Relaxed structures: Ga2PAs

Films of Ga2PAs with (100) faces were cut to different thicknesses. Each has the bulk's composition, and bare surfaces. Indices refer to the conventional cell of the ordered crystal (P-4m2). On the cubic axes of the simpler crystal in which P and As aren't told apart, (100) is of the type {110}. The in-plane lattice was held at the bulk's, and all atoms relaxed.

The (100) surface of Ga2PAs (P-4m2), 5.9 Å film, relaxed in PBEsol (VASP):
12
Lattice="3.9237 0 0 0 11.0865 0 0 0 16.924" pbc="T T F"
As 1.962 6.952 6.216
P 1.962 1.318 6.331
Ga 0 2.479 6.858
Ga 0 8.195 6.867
Ga 1.962 0.212 8.462
As 0 4.341 8.462
Ga 1.962 5.839 8.462
P 0 9.924 8.462
Ga 0 2.479 10.066
Ga 0 8.195 10.057
P 1.962 1.318 10.593
As 1.962 6.952 10.708

The (100) surface of Ga2PAs (P-4m2), 9.8 Å film, relaxed in PBEsol (VASP):
20
Lattice="3.9237 0 0 0 11.0865 0 0 0 20.848" pbc="T T F"
As 1.962 6.956 6.208
P 1.962 1.231 6.351
Ga 0 2.364 6.911
Ga 0 8.132 6.97
Ga 1.962 5.7 8.339
Ga 1.962 0.119 8.445
As 0 4.249 8.418
P 0 9.868 8.512
P 1.962 1.453 10.424
Ga 0 2.81 10.424
As 1.962 7.024 10.424
Ga 0 8.482 10.424
P 0 9.868 12.336
Ga 1.962 0.119 12.403
As 0 4.249 12.43
Ga 1.962 5.7 12.509
Ga 0 2.364 13.937
Ga 0 8.132 13.878
P 1.962 1.231 14.497
As 1.962 6.956 14.64

The (100) surface of Ga2PAs (P-4m2), 13.7 Å film, relaxed in PBEsol (VASP):
28
Lattice="3.9237 0 0 0 11.0865 0 0 0 24.772" pbc="T T F"
As 1.962 6.943 6.19
P 1.962 1.197 6.362
Ga 0 2.333 6.916
Ga 0 8.107 6.974
Ga 1.962 5.678 8.314
Ga 1.962 0.069 8.446
As 0 4.224 8.414
P 0 9.825 8.54
P 1.962 1.417 10.411
Ga 0 2.761 10.409
As 1.962 7.019 10.395
Ga 0 8.466 10.476
Ga 1.962 0.1 12.386
As 0 4.18 12.386
Ga 1.962 5.611 12.386
P 0 9.842 12.386
Ga 0 8.466 14.296
P 1.962 1.417 14.361
Ga 0 2.761 14.363
As 1.962 7.019 14.377
P 0 9.825 16.232
Ga 1.962 0.069 16.326
As 0 4.224 16.358
Ga 1.962 5.678 16.458
Ga 0 8.107 17.798
Ga 0 2.333 17.856
P 1.962 1.197 18.41
As 1.962 6.943 18.582

The (100) surface of Ga2PAs (P-4m2), 17.7 Å film, relaxed in PBEsol (VASP):
36
Lattice="3.9237 0 0 0 11.0865 0 0 0 28.696" pbc="T T F"
As 1.962 6.939 6.186
P 1.962 1.171 6.367
Ga 0 2.31 6.915
Ga 0 8.098 6.982
Ga 1.962 5.66 8.3
As 0 4.207 8.405
Ga 1.962 0.052 8.455
P 0 9.809 8.556
P 1.962 1.406 10.416
Ga 0 2.752 10.408
As 1.962 6.999 10.382
Ga 0 8.443 10.489
Ga 1.962 0.07 12.379
As 0 4.166 12.389
Ga 1.962 5.599 12.372
P 0 9.817 12.403
P 1.962 1.39 14.348
Ga 0 2.718 14.348
As 1.962 7.034 14.348
Ga 0 8.476 14.348
Ga 1.962 0.07 16.317
As 0 4.166 16.307
Ga 1.962 5.599 16.324
P 0 9.817 16.293
Ga 0 8.443 18.207
P 1.962 1.406 18.28
Ga 0 2.752 18.288
As 1.962 6.999 18.314
P 0 9.809 20.14
Ga 1.962 0.052 20.241
As 0 4.207 20.291
Ga 1.962 5.66 20.396
Ga 0 8.098 21.714
Ga 0 2.31 21.781
P 1.962 1.171 22.329
As 1.962 6.939 22.51
